Relaxed structures: Au

A uniaxial stress strained pure Au along [110]. Positive strain is tensile. The atoms and the rest of the lattice relaxed, so that the only stress is the imposed one.

Au (Fm-3m), relaxed in LDA (GPAW):
{"group": "Fm-3m", "cell": {"a": 4.072}, "sites": [["Au", "4a", 0, 0, 0]]}

Au (Fm-3m), relaxed in r2SCAN+D3(BJ) (VASP):
{"group": "Fm-3m", "cell": {"a": 4.101}, "sites": [["Au", "4a", 0, 0, 0]]}

Au (Fm-3m), relaxed in MS1 (VASP):
{"group": "Fm-3m", "cell": {"a": 4.072}, "sites": [["Au", "4a", 0, 0, 0]]}

Au (Fm-3m), -2.4% uniaxial strain along [110], relaxed in r2SCAN (VASP) (doubtful: the k-mesh, or the interpolation on it, may be too coarse):
{"group": "Immm", "cell": {"a": 2.848, "b": 3.053, "c": 4.035}, "sites": [["Au", "2a", 0, 0, 0]]}

Au (Fm-3m), -2.4% uniaxial strain along [110], relaxed in PBEsol (Quantum ESPRESSO) (doubtful: the k-mesh, or the interpolation on it, may be too coarse):
{"group": "Immm", "cell": {"a": 2.815, "b": 2.974, "c": 4.035}, "sites": [["Au", "2a", 0, 0, 0]]}

Au (Fm-3m), -2.4% uniaxial strain along [110], relaxed in r2SCAN+D3(BJ) (VASP) (doubtful: the k-mesh, or the interpolation on it, may be too coarse):
{"group": "Immm", "cell": {"a": 2.83, "b": 3.019, "c": 4.024}, "sites": [["Au", "2a", 0, 0, 0]]}

Au (Fm-3m), -2.4% uniaxial strain along [110], relaxed in MS1 (VASP) (doubtful: the k-mesh, or the interpolation on it, may be too coarse):
{"group": "Immm", "cell": {"a": 2.81, "b": 2.996, "c": 4.001}, "sites": [["Au", "2a", 0, 0, 0]]}

Au (Fm-3m), -1.2% uniaxial strain along [110], relaxed in r2SCAN (VASP):
{"group": "Immm", "cell": {"a": 2.883, "b": 2.901, "c": 4.194}, "sites": [["Au", "2a", 0, 0, 0]]}

Au (Fm-3m), -1.2% uniaxial strain along [110], relaxed in PBEsol (Quantum ESPRESSO):
{"group": "Immm", "cell": {"a": 2.849, "b": 2.868, "c": 4.146}, "sites": [["Au", "2a", 0, 0, 0]]}

Au (Fm-3m), -1.2% uniaxial strain along [110], relaxed in r2SCAN+D3(BJ) (VASP):
{"group": "Immm", "cell": {"a": 2.865, "b": 2.879, "c": 4.174}, "sites": [["Au", "2a", 0, 0, 0]]}

Au (Fm-3m), +1.2% uniaxial strain along [110], relaxed in r2SCAN (VASP) (doubtful: the k-mesh, or the interpolation on it, may be too coarse):
{"group": "Immm", "cell": {"a": 2.912, "b": 2.953, "c": 4.081}, "sites": [["Au", "2a", 0, 0, 0]]}

Au (Fm-3m), +2.4% uniaxial strain along [110], relaxed in r2SCAN (VASP) (doubtful: the k-mesh, or the interpolation on it, may be too coarse):
{"group": "Immm", "cell": {"a": 2.902, "b": 2.988, "c": 4.049}, "sites": [["Au", "2a", 0, 0, 0]]}

Au (Fm-3m), +2.4% uniaxial strain along [110], relaxed in r2SCAN+D3(BJ) (VASP) (doubtful: the k-mesh, or the interpolation on it, may be too coarse):
{"group": "Immm", "cell": {"a": 2.887, "b": 2.97, "c": 4.021}, "sites": [["Au", "2a", 0, 0, 0]]}

Au (Fm-3m), +2.4% uniaxial strain along [110], other dimensions held, relaxed in r2SCAN (VASP):
{"group": "Immm", "cell": {"a": 2.918, "b": 2.988, "c": 4.126}, "sites": [["Au", "2a", 0, 0, 0]]}

Au (Fm-3m), +2.4% uniaxial strain along [110], other dimensions held, relaxed in PBEsol (Quantum ESPRESSO):
{"group": "Immm", "cell": {"a": 2.884, "b": 2.953, "c": 4.079}, "sites": [["Au", "2a", 0, 0, 0]]}

Au (Fm-3m), +2.4% uniaxial strain along [110], other dimensions held, relaxed in LDA (GPAW):
{"group": "Immm", "cell": {"a": 2.879, "b": 2.948, "c": 4.072}, "sites": [["Au", "2a", 0, 0, 0]]}

Au (Fm-3m), +2.4% uniaxial strain along [110], other dimensions held, relaxed in r2SCAN+D3(BJ) (VASP):
{"group": "Immm", "cell": {"a": 2.9, "b": 2.97, "c": 4.101}, "sites": [["Au", "2a", 0, 0, 0]]}

Au (Fm-3m), +2.4% uniaxial strain along [110], other dimensions held, relaxed in MS1 (VASP):
{"group": "Immm", "cell": {"a": 2.879, "b": 2.948, "c": 4.072}, "sites": [["Au", "2a", 0, 0, 0]]}
